Relaxed structures: Au4In3SnSb4

One point defect at a time was put into Au4In3SnSb4: In vacancy (next to 4 Au, 3 Sb and 3 Sn); In-on-Sb antisite (site 2 of 4); Sn-on-Sb antisite (site 2 of 4). The perfect cell has 36 atoms. Its lattice was held, and the atoms relaxed.

Au4In3SnSb4 (Cm), relaxed in r2SCAN:
{"group": "Cm", "cell": {"a": 8.087, "b": 4.66, "c": 16.346, "beta": 99.76}, "sites": [["Au", "2a", 0.0022, 0, 0.0049], ["Au", "2a", 0.2489, 0.5, 0.2421], ["Au", "2a", 0.2586, 0, 0.77], ["Au", "2a", 0.4898, 0, 0.4834], ["In", "2a", 0.1886, 0.5, 0.0627], ["In", "2a", 0.3166, 0, 0.9495], ["In", "2a", 0.4361, 0, 0.3041], ["Sb", "2a", 0.059, 0.5, 0.6775], ["Sb", "2a", 0.1904, 0, 0.5736], ["Sb", "2a", 0.3033, 0.5, 0.4226], ["Sb", "2a", 0.4447, 0.5, 0.8278], ["Sn", "2a", 0.0618, 0, 0.1818]]}

A neutral In vacancy (next to 4 Au, 3 Sb and 3 Sn) in Au4In3SnSb4 (Cm), 36-atom cell, relaxed in r2SCAN:
35
Lattice="0.0071 -8.0749 -0.0096 6.9966 4.0313 -0.0096 -2.3674 1.3668 16.1161" pbc="T T T"
Au 2.329 -4.016 0.13
Au 0.031 -0.018 0.126
Au 4.642 -0.009 0.13
In -0.044 -2.718 1.081
In 4.722 -2.726 1.057
In 2.332 1.397 1.081
Sn 2.331 -3.873 3.004
Sn 0.141 -0.081 3.007
Sn 4.519 -0.083 3.004
Au -0.071 -2.734 3.912
Au 4.746 -2.74 3.884
Au 2.332 1.429 3.912
In 0.008 -5.388 4.858
In 4.67 2.686 4.858
Sb 0.092 -2.632 6.74
Sb 4.556 -2.63 6.714
Sb 2.325 1.236 6.74
Au -0.012 -5.377 7.679
Au 4.65 2.698 7.679
Au 2.327 -1.343 7.915
Sb -0.072 0.042 9.122
Sb 2.32 -4.086 9.151
Sb 4.699 0.033 9.151
Sb -0.019 -5.38 10.864
Sb 4.649 2.706 10.864
Sb 2.295 -1.325 11.011
Au 2.301 -3.959 12.349
Au 4.579 -0.013 12.349
Au 0.013 -0.007 12.368
Sb 4.681 -2.702 13.335
Sb -0.079 -2.693 13.353
Sb 2.293 1.415 13.353
In 2.296 -4.006 15.275
In -0.026 0.015 15.3
In 4.617 0.015 15.275

A neutral In vacancy (next to 4 Au, 3 Sb and 3 Sn) in Au4In3SnSb4 (Cm), 36-atom cell, relaxed in PBEsol:
35
Lattice="0.0031 -8.0394 -0.0083 6.9639 4.017 -0.0083 -2.3507 1.3572 15.8774" pbc="T T T"
Au 2.319 -3.994 0.122
Au 0.026 -0.015 0.121
Au 4.619 -0.012 0.122
In -0.045 -2.705 1.044
In 4.693 -2.71 1.029
In 2.32 1.391 1.044
Sn 2.318 -3.852 2.977
Sn 0.141 -0.081 2.982
Sn 4.495 -0.081 2.977
Au 4.72 -2.725 3.846
Au -0.078 -2.724 3.864
Au 2.32 1.43 3.864
In 0.003 -5.363 4.831
In 4.646 2.679 4.831
Sb 0.086 -2.619 6.686
Sb 4.531 -2.616 6.668
Sb 2.311 1.235 6.686
Au -0.013 -5.354 7.693
Au 4.63 2.688 7.693
Au 2.31 -1.334 7.896
Sb 2.312 -4.056 8.945
Sb -0.053 0.031 8.934
Sb 4.669 0.026 8.945
Sb -0.022 -5.348 10.814
Sb 4.62 2.693 10.814
Sb 2.294 -1.324 10.869
Au 2.299 -3.992 12.038
Au -0.015 0.008 12.043
Au 4.606 0.005 12.038
Sb -0.042 -2.672 13.11
Sb 4.639 -2.678 13.096
Sb 2.293 1.372 13.11
In 2.289 -3.998 15.021
In -0.029 0.017 15.037
In 4.607 0.017 15.021

A neutral In-on-Sb antisite (site 2 of 4) in Au4In3SnSb4 (Cm), 36-atom cell, relaxed in r2SCAN:
36
Lattice="0.0071 -8.0749 -0.0096 6.9966 4.0313 -0.0096 -2.3674 1.3668 16.1161" pbc="T T T"
Au 2.344 -4.044 0.049
Au 4.674 -0.008 0.049
Au 0.011 -0.006 0.075
In 0.012 -2.705 0.994
In 4.672 -2.698 0.978
In 2.348 1.342 0.994
Sn 2.337 -4.04 2.9
Sn 0.004 -0.002 2.93
Sn 4.668 -0.004 2.9
Au 0.005 -2.702 3.891
Au 4.668 -2.695 3.866
Au 2.343 1.347 3.891
In 0.002 -5.394 4.904
In 2.337 -1.349 4.903
In 4.672 2.695 4.904
Sb -0.031 -2.683 6.832
Sb 4.631 -2.673 6.808
Sb 2.308 1.369 6.832
Au -0.027 -5.372 7.862
Au 2.289 -1.321 7.862
Au 4.639 2.71 7.862
Sb 2.301 -4.027 9.186
Sb -0.019 0.011 9.179
Sb 4.638 0.021 9.186
Sb -0.079 -5.395 11.016
Sb 2.361 -1.363 11.038
Sb 4.633 2.766 11.016
Au 2.319 -4.018 12.343
Au -0.04 0.023 12.339
Au 4.64 0.001 12.343
Sb -0.026 -2.676 13.308
In 4.647 -2.683 13.293
Sb 2.304 1.361 13.308
In 2.331 -4.011 15.246
In -0.051 0.029 15.249
In 4.639 -0.013 15.246

A neutral In-on-Sb antisite (site 2 of 4) in Au4In3SnSb4 (Cm), 36-atom cell, relaxed in PBEsol:
36
Lattice="0.0031 -8.0394 -0.0083 6.9639 4.017 -0.0083 -2.3507 1.3572 15.8774" pbc="T T T"
Au 2.325 -4.021 0.04
Au 4.644 -0.003 0.04
Au 0.003 -0.002 0.062
In 0.004 -2.689 0.968
In 4.643 -2.68 0.959
In 2.331 1.341 0.968
Sn 2.325 -4.02 2.874
Sn 0.001 0 2.898
Sn 4.644 -0.004 2.874
Au 0.003 -2.688 3.843
Au 4.644 -2.681 3.833
Au 2.329 1.342 3.843
In 0.003 -5.366 4.864
In 2.325 -1.342 4.862
In 4.649 2.68 4.864
Sb -0.023 -2.673 6.768
Sb 4.624 -2.67 6.754
Sb 2.303 1.356 6.768
Au 2.298 -1.327 7.842
Au -0.02 -5.35 7.85
Au 4.624 2.692 7.85
Sb 2.295 -4.012 8.998
Sb -0.004 0.003 9
Sb 4.622 0.019 8.998
Sb -0.063 -5.364 10.9
Sb 2.331 -1.346 10.911
Sb 4.614 2.736 10.9
Au 2.298 -4.009 12.061
Au -0.03 0.017 12.06
Au 4.621 0.015 12.061
Sb -0.022 -2.663 13.073
In 4.62 -2.668 13.069
Sb 2.295 1.35 13.073
In 2.317 -3.992 14.986
In -0.053 0.031 14.99
In 4.615 -0.011 14.986

A neutral Sn-on-Sb antisite (site 2 of 4) in Au4In3SnSb4 (Cm), 36-atom cell, relaxed in r2SCAN:
36
Lattice="0.0071 -8.0749 -0.0096 6.9966 4.0313 -0.0096 -2.3674 1.3668 16.1161" pbc="T T T"
Au 2.342 -4.045 0.064
Au 0.009 -0.005 0.077
Au 4.674 -0.006 0.064
In 0.011 -2.699 1
In 4.673 -2.698 0.988
In 2.343 1.34 1
Sn 2.338 -4.039 2.911
Sn 0.003 -0.002 2.934
Sn 4.667 -0.006 2.911
Au 0.007 -2.698 3.893
Au 4.666 -2.694 3.882
Au 2.341 1.343 3.893
In 0.007 -5.391 4.89
In 2.334 -1.348 4.915
In 4.672 2.689 4.89
Sb -0.021 -2.679 6.819
Sb 4.624 -2.67 6.808
Sb 2.31 1.358 6.819
Au -0.027 -5.373 7.804
Au 4.64 2.711 7.804
Au 2.292 -1.323 7.87
Sb 2.303 -4.041 9.203
Sb -0.029 0.017 9.192
Sb 4.651 0.026 9.203
Sb -0.046 -5.378 10.947
Sb 4.634 2.729 10.947
Sb 2.327 -1.344 11.003
Au 2.32 -3.999 12.365
Au -0.022 0.013 12.365
Au 4.623 -0.009 12.365
Sb -0.042 -2.684 13.323
Sn 4.66 -2.691 13.292
Sb 2.304 1.378 13.323
In 2.318 -4.012 15.269
In -0.038 0.022 15.276
In 4.634 -0.002 15.269

A neutral Sn-on-Sb antisite (site 2 of 4) in Au4In3SnSb4 (Cm), 36-atom cell, relaxed in PBEsol:
36
Lattice="0.0031 -8.0394 -0.0083 6.9639 4.017 -0.0083 -2.3507 1.3572 15.8774" pbc="T T T"
Au 2.325 -4.022 0.058
Au 0.002 -0.001 0.073
Au 4.645 -0.003 0.058
In 0.005 -2.684 0.974
In 4.644 -2.681 0.966
In 2.327 1.338 0.974
Sn 2.326 -4.022 2.886
Sn 0.002 -0.001 2.907
Sn 4.646 -0.004 2.886
Au 0.004 -2.684 3.846
Au 4.646 -2.682 3.84
Au 2.327 1.339 3.846
In 0.006 -5.363 4.863
In 2.324 -1.342 4.865
In 4.648 2.676 4.863
Sb -0.016 -2.672 6.763
Sb 4.619 -2.667 6.753
Sb 2.306 1.35 6.763
Au -0.019 -5.352 7.827
Au 2.3 -1.328 7.844
Au 4.625 2.693 7.827
Sb 2.299 -4.019 8.993
Sb -0.012 0.007 8.997
Sb 4.63 0.018 8.993
Sb -0.041 -5.35 10.869
Sb 2.309 -1.333 10.882
Sb 4.613 2.711 10.869
Au 2.295 -4.003 12.053
Au -0.025 0.015 12.052
Au 4.614 0.014 12.053
Sb -0.029 -2.665 13.085
Sn 4.622 -2.669 13.061
Sb 2.294 1.357 13.085
In 2.304 -3.997 15.003
In -0.042 0.024 15.009
In 4.613 0.003 15.003
